Relaxed structures: Cd2HgZnS4

In Cd2HgZnS4, every S atom was replaced by Se or Te. Each began in the structure of Cd2HgZnS4, and the atoms and the lattice relaxed within its symmetry.

Cd2HgZnS4 (P3m1), relaxed in r2SCAN (our DFT code):
{"group": "P3m1", "cell": {"a": 4.065, "c": 13.43}, "sites": [["Cd", "1a", 0, 0, 0], ["Cd", "1c", "2/3", "1/3", 0.7424], ["Hg", "1b", "1/3", "2/3", 0.2626], ["S", "1a", 0, 0, 0.1882], ["S", "1a", 0, 0, 0.6736], ["S", "1b", "1/3", "2/3", 0.4521], ["S", "1c", "2/3", "1/3", 0.9307], ["Zn", "1a", 0, 0, 0.5004]]}

Cd2HgZnS4 (P3m1), relaxed in rMS-RPBEl (VASP):
{"group": "P3m1", "cell": {"a": 4.108, "c": 13.518}, "sites": [["Cd", "1a", 0, 0, 0.0004], ["Cd", "1c", "2/3", "1/3", 0.7425], ["Hg", "1b", "1/3", "2/3", 0.2617], ["S", "1a", 0, 0, 0.1895], ["S", "1a", 0, 0, 0.6737], ["S", "1b", "1/3", "2/3", 0.4512], ["S", "1c", "2/3", "1/3", 0.9318], ["Zn", "1a", 0, 0, 0.4992]]}

Cd2HgZnS4 (P3m1), relaxed in BLYP (SIESTA):
{"group": "P3m1", "cell": {"a": 4.209, "c": 13.804}, "sites": [["Cd", "1a", 0, 0, 0.9989], ["Cd", "1c", "2/3", "1/3", 0.7425], ["Hg", "1b", "1/3", "2/3", 0.2598], ["S", "1a", 0, 0, 0.188], ["S", "1a", 0, 0, 0.676], ["S", "1b", "1/3", "2/3", 0.4513], ["S", "1c", "2/3", "1/3", 0.9316], ["Zn", "1a", 0, 0, 0.5018]]}

Cd2HgZnSe4 (P3m1), relaxed in PBEsol (our DFT code):
{"group": "P3m1", "cell": {"a": 4.221, "c": 13.897}, "sites": [["Cd", "1a", 0, 0, 0], ["Cd", "1c", "2/3", "1/3", 0.7431], ["Hg", "1b", "1/3", "2/3", 0.2608], ["Se", "1a", 0, 0, 0.1886], ["Se", "1a", 0, 0, 0.6751], ["Se", "1b", "1/3", "2/3", 0.451], ["Se", "1c", "2/3", "1/3", 0.9319], ["Zn", "1a", 0, 0, 0.4996]]}

Cd2HgZnSe4 (P3m1), relaxed in rMS-RPBEl (VASP):
{"group": "P3m1", "cell": {"a": 4.297, "c": 14.084}, "sites": [["Cd", "1a", 0, 0, 0.0003], ["Cd", "1c", "2/3", "1/3", 0.7428], ["Hg", "1b", "1/3", "2/3", 0.2601], ["Se", "1a", 0, 0, 0.1898], ["Se", "1a", 0, 0, 0.6752], ["Se", "1b", "1/3", "2/3", 0.4501], ["Se", "1c", "2/3", "1/3", 0.9325], ["Zn", "1a", 0, 0, 0.4992]]}

Cd2HgZnSe4 (P3m1), relaxed in BLYP (SIESTA):
{"group": "P3m1", "cell": {"a": 4.408, "c": 14.429}, "sites": [["Cd", "1a", 0, 0, 0.9988], ["Cd", "1c", "2/3", "1/3", 0.7432], ["Hg", "1b", "1/3", "2/3", 0.2584], ["Se", "1a", 0, 0, 0.1882], ["Se", "1a", 0, 0, 0.6772], ["Se", "1b", "1/3", "2/3", 0.4502], ["Se", "1c", "2/3", "1/3", 0.9324], ["Zn", "1a", 0, 0, 0.5015]]}

Cd2HgZnTe4 (P3m1), relaxed in r2SCAN (our DFT code):
{"group": "P3m1", "cell": {"a": 4.552, "c": 14.98}, "sites": [["Cd", "1a", 0, 0, 0.0008], ["Cd", "1c", "2/3", "1/3", 0.744], ["Hg", "1b", "1/3", "2/3", 0.259], ["Te", "1a", 0, 0, 0.1894], ["Te", "1a", 0, 0, 0.6762], ["Te", "1b", "1/3", "2/3", 0.4483], ["Te", "1c", "2/3", "1/3", 0.933], ["Zn", "1a", 0, 0, 0.4993]]}

Cd2HgZnTe4 (P3m1), relaxed in PBEsol (our DFT code):
{"group": "P3m1", "cell": {"a": 4.509, "c": 14.823}, "sites": [["Cd", "1a", 0, 0, 0.0008], ["Cd", "1c", "2/3", "1/3", 0.7441], ["Hg", "1b", "1/3", "2/3", 0.2587], ["Te", "1a", 0, 0, 0.1894], ["Te", "1a", 0, 0, 0.6765], ["Te", "1b", "1/3", "2/3", 0.4484], ["Te", "1c", "2/3", "1/3", 0.9332], ["Zn", "1a", 0, 0, 0.499]]}

Cd2HgZnTe4 (P3m1), relaxed in rMS-RPBEl (VASP):
{"group": "P3m1", "cell": {"a": 4.578, "c": 15.017}, "sites": [["Cd", "1a", 0, 0, 0.0009], ["Cd", "1c", "2/3", "1/3", 0.744], ["Hg", "1b", "1/3", "2/3", 0.2578], ["Te", "1a", 0, 0, 0.1901], ["Te", "1a", 0, 0, 0.6768], ["Te", "1b", "1/3", "2/3", 0.4473], ["Te", "1c", "2/3", "1/3", 0.9334], ["Zn", "1a", 0, 0, 0.4997]]}

Cd2HgZnTe4 (P3m1), relaxed in BLYP (SIESTA):
{"group": "P3m1", "cell": {"a": 4.722, "c": 15.474}, "sites": [["Cd", "1a", 0, 0, 0], ["Cd", "1c", "2/3", "1/3", 0.7445], ["Hg", "1b", "1/3", "2/3", 0.2567], ["Te", "1a", 0, 0, 0.1891], ["Te", "1a", 0, 0, 0.6781], ["Te", "1b", "1/3", "2/3", 0.4472], ["Te", "1c", "2/3", "1/3", 0.9338], ["Zn", "1a", 0, 0, 0.5006]]}

Cd2HgZnSe4 (P3m1), held on the lattice of Cd2HgZnS4, relaxed in r2SCAN (our DFT code):
{"group": "P3m1", "cell": {"a": 4.065, "c": 13.43}, "sites": [["Cd", "1a", 0, 0, 0.0007], ["Cd", "1c", "2/3", "1/3", 0.7428], ["Hg", "1b", "1/3", "2/3", 0.2643], ["Se", "1a", 0, 0, 0.1882], ["Se", "1a", 0, 0, 0.6728], ["Se", "1b", "1/3", "2/3", 0.4536], ["Se", "1c", "2/3", "1/3", 0.9306], ["Zn", "1a", 0, 0, 0.4971]]}

Cd2HgZnSe4 (P3m1), held on the lattice of Cd2HgZnS4, relaxed in PBEsol (our DFT code):
{"group": "P3m1", "cell": {"a": 4.033, "c": 13.302}, "sites": [["Cd", "1a", 0, 0, 0.0006], ["Cd", "1c", "2/3", "1/3", 0.7428], ["Hg", "1b", "1/3", "2/3", 0.2642], ["Se", "1a", 0, 0, 0.1883], ["Se", "1a", 0, 0, 0.6729], ["Se", "1b", "1/3", "2/3", 0.454], ["Se", "1c", "2/3", "1/3", 0.9308], ["Zn", "1a", 0, 0, 0.4965]]}

Cd2HgZnSe4 (P3m1), held on the lattice of Cd2HgZnS4, relaxed in rMS-RPBEl (VASP):
{"group": "P3m1", "cell": {"a": 4.108, "c": 13.52}, "sites": [["Cd", "1a", 0, 0, 0.0007], ["Cd", "1c", "2/3", "1/3", 0.7429], ["Hg", "1b", "1/3", "2/3", 0.2627], ["Se", "1a", 0, 0, 0.1891], ["Se", "1a", 0, 0, 0.6736], ["Se", "1b", "1/3", "2/3", 0.4522], ["Se", "1c", "2/3", "1/3", 0.9313], ["Zn", "1a", 0, 0, 0.4975]]}

Cd2HgZnSe4 (P3m1), held on the lattice of Cd2HgZnS4, relaxed in BLYP (SIESTA):
{"group": "P3m1", "cell": {"a": 4.209, "c": 13.803}, "sites": [["Cd", "1a", 0, 0, 0.999], ["Cd", "1c", "2/3", "1/3", 0.7429], ["Hg", "1b", "1/3", "2/3", 0.2614], ["Se", "1a", 0, 0, 0.1876], ["Se", "1a", 0, 0, 0.6757], ["Se", "1b", "1/3", "2/3", 0.4527], ["Se", "1c", "2/3", "1/3", 0.9316], ["Zn", "1a", 0, 0, 0.4991]]}
